Na3GaH6 (Fm-3m)

This crystal was modelled from K3AlH6 (Fm-3m) by replacing Al by Ga, then replacing K by Na.

Method
HSE06: hybrid DFT (VASP), gave the structure
G0W0@HSE06: many-body GW (VASP), at the HSE06 geometry
r2SCAN: meta-GGA DFT (VASP), relaxed for itself

Computing times, on virtual CPUs of a shared Intel Xeon server
Method | k-points | One run
HSE06 (VASP) | 4×4×4 | not given
r2SCAN (VASP) | 5×5×5 | not given
r2SCAN+D3(BJ) (GPAW) | 5×5×5 | 56 s on 2 CPUs
HSE12s (VASP) | 3×3×3 | not given
G0W0@HSE06 (VASP) | 4×4×4 | not given
evGW0@PBEsol (VASP) | 4×4×4 | not given
One run is the wall time to compute the 10-atom cell from scratch, at fixed geometry with those k-points, plus any analysis of its bands, orbitals and charges, which differs between methods. Semilocal runs correct the energies, forces and stresses of HSE06 (VASP) and HSE12s (VASP) for a coarse k-mesh, and a single run's time leaves them out.

A machine-learned potential finds that this structure, once disturbed, distorts and gains at least 30 meV per atom. The G0W0@HSE06 gap is rough, as its basis and k-mesh aren't fully converged.

Structure
The crystal is cubic (Fm-3m). Its primitive cell in POSCAR format:
Na3GaH6
1.0
0 3.8863 3.8863
3.8863 0 3.8863
3.8863 3.8863 0
H Ga Na
6 1 3
Direct
0.7266 0.2734 0.2734
0.2734 0.7266 0.7266
0.2734 0.7266 0.2734
0.7266 0.2734 0.7266
0.2734 0.2734 0.7266
0.7266 0.7266 0.2734
0.5 0.5 0.5
0 0 0
0.25 0.25 0.25
0.75 0.75 0.75

Properties
Property | Method and value
Band gap (eV) | HSE06 gives 1.75, G0W0@HSE06 gives 3.32, r2SCAN gives 1.30
Formation energy (eV/atom) | HSE06 gives −0.042, r2SCAN gives −0.098
Volume per atom (Å³) | HSE06 gives 11.74, r2SCAN gives 11.50
Harmonic-mean electron mass (m_e) | r2SCAN gives 0.349

In HSE06 the gap is indirect; the valence edge is mainly H s; the conduction edge is mainly Ga s and Na s. The self-consistent evGW0@PBEsol in the program VASP gives a band gap of 2.90 eV. All-electron LDA in the program FLEUR disagrees on the band gap, giving 0.23 eV.

Stability
At 0 K, PBEsol in the program VASP finds it unstable, with imaginary vibration at the zone centre (down to 495i cm⁻¹).